Relaxed structures: CuSn4

Biaxial strain was applied to CuSn4 in the (010) plane. Positive strain is tensile. The atoms and the rest of the lattice relaxed, so that the only stress is the imposed one.

CuSn4 (Ccce), -3% biaxial strain in the (010) plane, relaxed in PBEsol (doubtful: the k-mesh, or the interpolation on it, may be too coarse):
{"group": "Ccce", "origin": 2, "cell": {"a": 6.1, "b": 12.099, "c": 6.092}, "sites": [["Cu", "4b", 0, 0.25, 0.75], ["Sn", "16i", 0.1798, 0.1205, 0.0694]]}

CuSn4 (Ccce), -1.5% biaxial strain in the (010) plane, relaxed in PBEsol (doubtful: the k-mesh, or the interpolation on it, may be too coarse):
{"group": "Ccce", "origin": 2, "cell": {"a": 6.195, "b": 11.911, "c": 6.186}, "sites": [["Cu", "4b", 0, 0.25, 0.75], ["Sn", "16i", 0.1767, 0.1219, 0.0715]]}

CuSn4 (Ccce), +1.5% biaxial strain in the (010) plane, relaxed in PBEsol (doubtful: the k-mesh, or the interpolation on it, may be too coarse):
{"group": "Ccce", "origin": 2, "cell": {"a": 6.383, "b": 11.62, "c": 6.374}, "sites": [["Cu", "4b", 0, 0.25, 0.75], ["Sn", "16i", 0.1711, 0.124, 0.0752]]}

CuSn4 (Ccce), +3% biaxial strain in the (010) plane, relaxed in PBEsol (doubtful: the k-mesh, or the interpolation on it, may be too coarse):
{"group": "Ccce", "origin": 2, "cell": {"a": 6.478, "b": 11.345, "c": 6.468}, "sites": [["Cu", "4b", 0, 0.25, 0.75], ["Sn", "16i", 0.1655, 0.1252, 0.0774]]}

CuSn4 (Ccce), +3% biaxial strain in the (010) plane, other dimensions held, relaxed in PBEsol (doubtful: the k-mesh, or the interpolation on it, may be too coarse):
{"group": "Ccce", "origin": 2, "cell": {"a": 6.478, "b": 11.819, "c": 6.468}, "sites": [["Cu", "4b", 0, 0.25, 0.75], ["Sn", "16i", 0.1737, 0.1251, 0.0747]]}
